Orthorhombic Ru2RhAg from first principles

Ru2RhAg was built from Ru2IrAg (Pmmm; itself made from Ir by substitution) by replacing Ir by Rh.

We optimised the atoms and lattice with plane-wave PBEsol in VASP, keeping the symmetry. For comparison we relaxed it with the machine-learned potential PET-OMAD-S.

Computing times, on virtual CPUs of a shared Intel Xeon server
Method | k-points | One run
PBEsol (VASP) | 15×11×7 | 1.7 min on 1 CPU
PET-OMAD-S | n/a | under 1 s on 1 CPU
One run is the wall time to compute the 4-atom cell from scratch, at fixed geometry with those k-points, plus any analysis of its bands, orbitals and charges, which differs between methods.

The thermal expansion is from quasi-harmonic theory to first order, for the perfect crystal. Against 85 measured crystals, PBEsol's mean coefficient was typically 8% off in insulators and 12% in metals, mostly too low, and one time in ten a quarter off or more. The phonons were computed in supercells, with k-meshes of their own and a smearing of 0.3 eV. The learned potential's expansion is only a rough guide: typically 10% off PBEsol's, and at times a third or more. A metal's electrons add a small part, which the learned potential leaves out. The heat capacity is that of harmonic phonons and any free electrons at the static lattice, with the work of expansion. Against 97 measured crystals, PBEsol's heat capacity was typically 1.5% off, and one time in ten 5% or more.

The crystal is orthorhombic, Pmmm (No. 47), with a = 2.666 Å, b = 3.894 Å, c = 5.468 Å. Its sites are Ru 2q (0, 0, 0.270); Ag 1f (1/2, 1/2, 0); Rh 1h (1/2, 1/2, 1/2).

Formation energy (eV/atom): PBEsol gives 0.403, PET-OMAD-S gives 0.407
Volume per atom (Å³): PBEsol gives 14.19, PET-OMAD-S gives 14.22
Mean linear thermal expansion coefficient at 300 K (10⁻⁶/K): PBEsol gives 8.59, PET-OMAD-S gives 8.33
Heat capacity at constant pressure at 300 K (J/(K·mol of atoms)): PBEsol gives 24.9, PET-OMAD-S gives 23.9

It has no band gap in PBEsol, and the states at the Fermi level are mainly Ru d and Rh d.

At 0 K, PBEsol finds no imaginary vibration at the zone centre. In PBEsol it is unstable against its elements.